CuScTe2 (I-42d)

This crystal was derived from CuInTe2 (I-42d) by replacing In by Sc.

The geometry is from r2SCAN (our DFT code, 500 eV cutoff) under symmetry constraints. Values from the hybrid HSE06 (our DFT code), PBEsol (our DFT code) and the machine-learned potential PET-MAD-S 1.6 follow a separate relaxation.

Computing times, on virtual CPUs of a shared AMD EPYC server
Method | k-points | One run
r2SCAN (our DFT code) | 8×8×8 | 3 min on 1 CPU
PBEsol (our DFT code) | 8×8×8 | 1.8 min on 1 CPU
SCAN+rVV10 (VASP) | 8×8×8 | not given
r2SCAN+SOC (our DFT code) | 8×8×8 | 2.2 min on 4 CPUs
HSE06 (our DFT code) | 8×8×8 | 69 s on 16 CPUs
HISS (our DFT code) | 8×8×8 | 2.1 min on 16 CPUs
PET-MAD-S 1.6 | n/a | under 1 s on 1 CPU
One run is the wall time to compute the 8-atom cell from scratch, at fixed geometry with those k-points, plus any analysis of its bands, orbitals and charges, which differs between methods.

Spin-orbit coupling is left out of the properties listed below, though the crystal holds Te.

Property | r2SCAN | HSE06 | PBEsol | PET-MAD-S 1.6
Band gap (eV) | 1.17 | 1.90 | 0.95 | n/a
Formation energy (eV/atom) | −0.760 | −0.829 | −0.558 | −0.761
Volume per atom (Å³) | 30.38 | 30.83 | 29.38 | 30.34
Bulk modulus (GPa) | n/a | n/a | 52 | 48
Harmonic-mean electron mass (m_e) | 1.456 | 1.124 | 1.523 | n/a
Harmonic-mean hole mass (m_e) | n/a | n/a | 1.60 | n/a
Shear modulus (GPa) | n/a | n/a | 6 | 7
Debye temperature from elasticity (K) | n/a | n/a | 123 | 131
Highest TO phonon at Γ (cm⁻¹) | 240 | n/a | 237 | 236

In r2SCAN the gap is indirect; the valence edge is mainly Te p and Cu d; the conduction edge is mainly Sc d.

At 0 K, r2SCAN finds no imaginary vibration at the zone centre.

The crystal is tetragonal (I-42d). Its primitive cell in fractional coordinates:
a, b, c = 7.647, 7.647, 7.647 Å; α, β, γ = 131.86°, 131.86°, 70.45°
Cu 0.75 0.25 0.5
Cu 0 0 0
Sc 0.25 0.75 0.5
Sc 0.5 0.5 0
Te 0.6517 0.625 0.5267
Te 0.375 0.9017 0.0267
Te 0.0983 0.125 0.4733
Te 0.875 0.3483 0.9733

Sc has 4 Te at 2.80 Å; Cu has 4 Te at 2.61 Å.